Relaxed structures: ScNbO4

In ScNbO4, a fraction x of the Sc atoms was replaced by Y. Every composition used one cell of 12 atoms with 2 of these sites, and the atoms and the lattice relaxed.

ScNbO4 (P2/c), relaxed in optB86b-vdW (VASP):
{"group": "P2/c", "cell": {"a": 4.846, "b": 5.726, "c": 5.121, "beta": 90.89}, "sites": [["Nb", "2f", 0.5, 0.3151, 0.25], ["O", "4g", 0.2348, 0.1118, 0.0906], ["O", "4g", 0.2794, 0.3943, 0.5643], ["Sc", "2e", 0, 0.182, 0.75]]}

YScNb2O8 (P2), relaxed in HSE06 (our DFT code):
{"group": "P2", "cell": {"a": 4.962, "b": 5.661, "c": 5.162, "beta": 93.02}, "sites": [["Nb", "1c", 0.5, 0.3143, 0], ["Nb", "1d", 0.5, 0.6868, 0.5], ["O", "2e", 0.2408, 0.8834, 0.3394], ["O", "2e", 0.2418, 0.1046, 0.86], ["O", "2e", 0.2678, 0.5979, 0.7922], ["O", "2e", 0.299, 0.407, 0.2945], ["Sc", "1a", 0, 0.8048, 0], ["Y", "1b", 0, 0.2082, 0.5]]}

YScNb2O8 (P2), relaxed in PBEsol (our DFT code):
{"group": "P2", "cell": {"a": 4.997, "b": 5.489, "c": 5.144, "beta": 94.49}, "sites": [["Nb", "1c", 0.5, 0.3024, 0], ["Nb", "1d", 0.5, 0.6969, 0.5], ["O", "2e", 0.2423, 0.9014, 0.333], ["O", "2e", 0.2431, 0.0861, 0.8514], ["O", "2e", 0.2562, 0.5824, 0.768], ["O", "2e", 0.2881, 0.4216, 0.2715], ["Sc", "1a", 0, 0.7876, 0], ["Y", "1b", 0, 0.2301, 0.5]]}

YScNb2O8 (P2), relaxed in optB86b-vdW (VASP):
{"group": "P2", "cell": {"a": 5.039, "b": 5.551, "c": 5.191, "beta": 94.16}, "sites": [["Nb", "1c", 0.5, 0.3007, 0], ["Nb", "1d", 0.5, 0.6986, 0.5], ["O", "2e", 0.2413, 0.9028, 0.3309], ["O", "2e", 0.2421, 0.085, 0.8488], ["O", "2e", 0.2548, 0.5832, 0.7704], ["O", "2e", 0.2879, 0.4205, 0.2743], ["Sc", "1a", 0, 0.7884, 0], ["Y", "1b", 0, 0.2291, 0.5]]}

YScNb2O8 (P2), relaxed in r2SCAN+D3(BJ) (our DFT code):
{"group": "P2", "cell": {"a": 5.009, "b": 5.445, "c": 5.157, "beta": 94.66}, "sites": [["Nb", "1c", 0.5, 0.2973, 0], ["Nb", "1d", 0.5, 0.7013, 0.5], ["O", "2e", 0.2447, 0.9066, 0.3304], ["O", "2e", 0.2453, 0.0808, 0.8479], ["O", "2e", 0.2539, 0.5782, 0.7585], ["O", "2e", 0.2829, 0.4274, 0.2605], ["Sc", "1a", 0, 0.7802, 0], ["Y", "1b", 0, 0.2353, 0.5]]}

YNbO4 (P2/c), relaxed in optB86b-vdW (VASP):
{"group": "P2/c", "cell": {"a": 5.131, "b": 5.437, "c": 5.334, "beta": 95.85}, "sites": [["Nb", "2f", 0.5, 0.2954, 0.25], ["O", "4g", 0.2511, 0.0745, 0.0932], ["O", "4g", 0.2617, 0.4419, 0.4814], ["Y", "2e", 0, 0.2412, 0.75]]}
